Relaxed structures: Zr3Fe8Zn

In Zr3Fe8Zn, the spins of the Fe atoms were started parallel, alternating in sign from one plane of Fe to the next, or absent. Indices refer to the conventional cell of the ordered crystal (R3m). On the cubic axes of the simpler crystal in which Zn and Zr aren't told apart, (11-20) is of the type {110}. The atoms, the lattice and the sizes of the moments relaxed in each state.

Zr3Fe8Zn (started in R3m), spins alternating (11-20) planes, relaxed in PBEsol (VASP):
{"group": "Cm", "cell": {"a": 8.314, "b": 4.766, "c": 8.323, "beta": 110.05}, "sites": [["Fe", "2a", 0.1835, 0, 0.5518], ["Fe", "2a", 0.1838, 0.5, 0.0526], ["Fe", "2a", 0.4321, 0, 0.8043], ["Fe", "2a", 0.4334, 0.5, 0.2993], ["Fe", "4b", 0.1837, 0.2486, 0.2982], ["Fe", "4b", 0.1855, 0.2483, 0.8053], ["Zn", "2a", 0.3695, 0, 0.1088], ["Zr", "2a", 0.3723, 0.5, 0.6165], ["Zr", "2a", 0.4921, 0, 0.4738], ["Zr", "2a", 0.4996, 0.5, 0.9996]]}

Zr3Fe8Zn (R3m), no spin, relaxed in PBEsol (VASP):
{"group": "R3m", "cell": {"a": 4.763, "c": 23.384}, "sites": [["Fe", "3a", 0, 0, 0.3163], ["Fe", "3a", 0, 0, 0.8166], ["Fe", "9b", 0.1667, 0.3335, 0.9007], ["Fe", "9b", 0.1696, 0.3391, 0.398], ["Zn", "3a", 0, 0, 0.6301], ["Zr", "3a", 0, 0, 0.1278], ["Zr", "3a", 0, 0, 0.5084], ["Zr", "3a", 0, 0, 0]]}
